Crystal record: Cs2LiSb (F-43m)

This crystal was derived from Na2LiSb (F-43m) by replacing Na by Cs.

Method
Structure relaxed by PBEsol in the program Quantum ESPRESSO. Relaxed separately: the hybrid HSE06 (VASP) and the machine-learned potential MACE-MPA-0+D3(BJ).

Computing times, on virtual CPUs of a shared Intel Xeon server
Method | k-points | One run
PBEsol (Quantum ESPRESSO) | 6×6×6 | 2.1 min on 1 CPU
r2SCAN (VASP) | 6×6×6 | not given
MVS (VASP) | 6×6×6 | not given
DD-RSH-CAM (VASP) | 3×3×3 | not given
HSE06 (VASP) | 3×3×3 | not given
MACE-MPA-0+D3(BJ) | n/a | under 1 s on 1 CPU
One run is the wall time to compute the 4-atom cell from scratch, at fixed geometry with those k-points, plus any analysis of its bands, orbitals and charges, which differs between methods. One run of DD-RSH-CAM (VASP) leaves out the run for its permittivity. Semilocal runs correct the energies, forces and stresses of HSE06 (VASP) for a coarse k-mesh, and a single run's time leaves them out.

A machine-learned potential finds that this structure, once disturbed, distorts and gains at least 179 meV per atom. Spin-orbit coupling is left out of the properties listed below, though the crystal holds Sb. The HSE06 k-mesh is coarse, which can put its gap about 0.05 eV off.

Properties
Property | Method and value
Band gap (eV) | PBEsol gives 1.08, HSE06 gives 1.45
Formation energy (eV/atom) | PBEsol gives −0.339, HSE06 gives −0.327, MACE-MPA-0+D3(BJ) gives −0.281
Volume per atom (Å³) | PBEsol gives 36.43, HSE06 gives 38.90, MACE-MPA-0+D3(BJ) gives 37.34
Harmonic-mean electron mass (m_e) | PBEsol gives 0.161, HSE06 gives 0.165
Harmonic-mean hole mass (m_e) | PBEsol gives 0.71, HSE06 gives 0.78

In PBEsol the gap is indirect; the valence edge is mainly Sb p; the conduction edge is mainly Cs s, Li s and Sb s. MVS in the program VASP disagrees on the band gap, giving 2.32 eV. Local-orbital PBEsol in the program SIESTA disagrees on the formation energy, giving −0.470 eV/atom.

Stability
At 0 K, PBEsol finds it unstable against strain.

Structure
The crystal is cubic (F-43m). Its primitive cell in extended XYZ format, in Å:
4
Lattice="0 4.1766 4.1766 4.1766 0 4.1766 4.1766 4.1766 0" pbc="T T T"
Li 4.177 4.177 4.177
Cs 0 0 0
Cs 6.265 6.265 6.265
Sb 2.088 2.088 2.088